Relaxed structures: MoP

Films of MoP with (11-20) faces were cut to different thicknesses. Each has the bulk's composition, and bare surfaces. The in-plane lattice was held at the bulk's, and all atoms relaxed.

The (11-20) surface of MoP (P-6m2), 4.8 Å film, relaxed in LDA (GPAW):
6
Lattice="5.5288 0 0 0 3.1528 0 0 0 16.1908" pbc="T T F"
P 4.69 1.576 6.272
Mo 2.896 0 6.924
Mo 5.384 0 8.095
P 1.559 1.576 8.095
Mo 2.896 0 9.267
P 4.69 1.576 9.918

The (11-20) surface of MoP (P-6m2), 6.4 Å film, relaxed in LDA (GPAW):
8
Lattice="5.5288 0 0 0 3.1528 0 0 0 17.7862" pbc="T T F"
P 4.643 1.576 6.391
Mo 2.876 0 6.762
Mo 5.457 0 8.1
P 1.768 1.576 8.1
Mo 2.693 0 9.686
P 4.532 1.576 9.686
Mo 0.112 0 11.024
P 1.878 1.576 11.395

The (11-20) surface of MoP (P-6m2), 8.0 Å film, relaxed in LDA (GPAW):
10
Lattice="5.5288 0 0 0 3.1528 0 0 0 19.3815" pbc="T T F"
P 4.651 1.576 6.399
Mo 2.886 0 6.718
Mo 5.475 0 8.122
P 1.789 1.576 8.083
Mo 2.709 0 9.691
P 4.55 1.576 9.691
Mo 5.475 0 11.259
P 1.789 1.576 11.299
Mo 2.886 0 12.664
P 4.651 1.576 12.983

The (11-20) surface of MoP (P-6m2), 9.6 Å film, relaxed in LDA (GPAW):
12
Lattice="5.5288 0 0 0 3.1528 0 0 0 20.9769" pbc="T T F"
P 4.656 1.576 6.377
Mo 2.881 0 6.733
Mo 5.474 0 8.086
P 1.793 1.576 8.087
Mo 2.731 0 9.692
P 4.581 1.576 9.679
Mo 5.496 0 11.285
P 1.817 1.576 11.297
Mo 2.709 0 12.891
P 4.557 1.576 12.889
Mo 0.116 0 14.244
P 1.892 1.576 14.6
